Relaxed structures: Si3CGe2

One point defect at a time was put into Si3CGe2: Si interstitial; Cu interstitial; F interstitial. The perfect cell has 24 atoms. Its lattice was held, and the atoms relaxed.

A neutral Si interstitial in Si3CGe2 (P3m1), 24-atom cell, relaxed in PBEsol (GPAW):
25
Lattice="7.2888 0 0 -3.6444 6.3123 0 0 0 9.115" pbc="T T T"
Ge 1.835 2.796 1.973
Ge -0.121 6.309 2.018
Ge -1.645 3.184 2.108
Ge 3.252 6.119 2.212
Si 3.817 2.078 3.008
Si 1.459 4.897 2.983
Si -1.991 5.327 2.966
Si -0.026 1.912 3.245
Ge 3.868 2.247 5.339
Ge 1.652 5.141 5.303
Ge -1.858 5.442 5.323
Ge 0.005 2.069 5.647
Si 2.061 1.236 6.343
Si 3.617 4.365 6.32
Si 5.442 0.899 6.424
Si -0.174 4.264 6.432
C 3.368 4.468 8.121
C 2.498 1.431 8.155
C -0.414 4.591 8.201
C 5.29 0.716 8.26
Si 3.612 0.006 8.757
Si -0.974 3.027 8.936
Si 3.118 6.088 8.929
Si 0.888 1.577 9.036
Si 3.332 2.92 9.003

A neutral Cu interstitial in Si3CGe2 (P3m1), 24-atom cell, relaxed in PBEsol (GPAW):
25
Lattice="7.2888 0 0 -3.6444 6.3123 0 0 0 9.115" pbc="T T T"
Cu 4.074 3.566 0.682
Ge 3.575 0.013 2.117
Ge 1.837 3.143 2.184
Ge 3.624 6.129 2.167
Ge -1.599 3.005 2.382
Si 1.708 5.254 3.129
Si 0.205 1.863 3.232
Si 3.689 2.086 3.165
Si -1.793 5.178 3.18
Ge 1.711 5.254 5.475
Ge 0.02 2.024 5.567
Ge 3.615 2.09 5.569
Ge -1.896 5.192 5.572
Si 1.827 0.98 6.549
Si 5.44 1.015 6.519
Si -0.051 4.151 6.511
Si 3.499 4.213 6.509
C 3.149 4.401 8.33
C 1.719 1.042 8.43
C 5.534 0.996 8.416
C -0.003 4.079 8.408
Si -0.09 6.306 8.825
Si 1.659 3.161 8.887
Si 3.495 6.288 8.894
Si -1.214 2.735 9.092

A neutral F interstitial in Si3CGe2 (P3m1), 24-atom cell, relaxed in PBEsol (GPAW):
25
Lattice="7.2888 0 0 -3.6444 6.3123 0 0 0 9.115" pbc="T T T"
Ge 3.539 0.109 2.074
Ge 1.796 3.079 2.056
Ge -1.709 3.216 2.085
Ge 3.398 6.142 2.238
Si 0.015 1.976 3.046
Si 3.73 2.22 3.005
Si 1.536 5.145 3.114
Si -1.889 5.311 3.087
Ge 3.958 2.344 5.34
Ge 0.179 2.059 5.402
Ge 1.689 5.259 5.443
Ge -1.79 5.362 5.527
Si 2.178 1.242 6.319
Si 5.605 1.057 6.408
Si -0.036 4.116 6.465
Si 3.578 4.367 6.459
C 2.656 1.681 8.028
C 5.554 1.043 8.329
C 0.085 3.775 8.272
C 3.196 4.357 8.264
F 0.963 0.264 8.593
Si 3.788 0.551 8.841
Si 1.835 3.184 8.763
Si -1.433 2.916 8.878
Si 3.134 6.026 9.007
